Relaxed structures: Mo3ReS8

Biaxial strain was applied to Mo3ReS8 in the (0001) plane. Positive strain is tensile. The atoms and the rest of the lattice relaxed, so that the only stress is the imposed one.

Mo3ReS8 (P-6m2), +0.8% biaxial strain in the (0001) plane, relaxed in PBE+D3(BJ) (VASP):
{"group": "P-6m2", "cell": {"a": 3.171, "c": 23.906}, "sites": [["Mo", "1a", 0, 0, 0], ["Mo", "2h", "1/3", "2/3", 0.2518], ["Re", "1b", 0, 0, 0.5], ["S", "2g", 0, 0, 0.1866], ["S", "2g", 0, 0, 0.317], ["S", "2h", "1/3", "2/3", 0.0652], ["S", "2h", "1/3", "2/3", 0.4355]]}

Mo3ReS8 (P-6m2), +1.6% biaxial strain in the (0001) plane, relaxed in PBE+D3(BJ) (VASP):
{"group": "P-6m2", "cell": {"a": 3.197, "c": 23.829}, "sites": [["Mo", "1a", 0, 0, 0], ["Mo", "2h", "1/3", "2/3", 0.252], ["Re", "1b", 0, 0, 0.5], ["S", "2g", 0, 0, 0.1869], ["S", "2g", 0, 0, 0.3171], ["S", "2h", "1/3", "2/3", 0.065], ["S", "2h", "1/3", "2/3", 0.4362]]}

Mo3ReS8 (P-6m2), +2.4% biaxial strain in the (0001) plane, relaxed in PBE+D3(BJ) (VASP):
{"group": "P-6m2", "cell": {"a": 3.222, "c": 23.764}, "sites": [["Mo", "1a", 0, 0, 0], ["Mo", "2h", "1/3", "2/3", 0.252], ["Re", "1b", 0, 0, 0.5], ["S", "2g", 0, 0, 0.1871], ["S", "2g", 0, 0, 0.3168], ["S", "2h", "1/3", "2/3", 0.0649], ["S", "2h", "1/3", "2/3", 0.437]]}

Mo3ReS8 (P-6m2), +2.4% biaxial strain in the (0001) plane, other dimensions held, relaxed in PBE+D3(BJ) (VASP):
{"group": "P-6m2", "cell": {"a": 3.222, "c": 23.995}, "sites": [["Mo", "1a", 0, 0, 0], ["Mo", "2h", "1/3", "2/3", 0.2521], ["Re", "1b", 0, 0, 0.5], ["S", "2g", 0, 0, 0.1878], ["S", "2g", 0, 0, 0.3164], ["S", "2h", "1/3", "2/3", 0.0643], ["S", "2h", "1/3", "2/3", 0.4376]]}
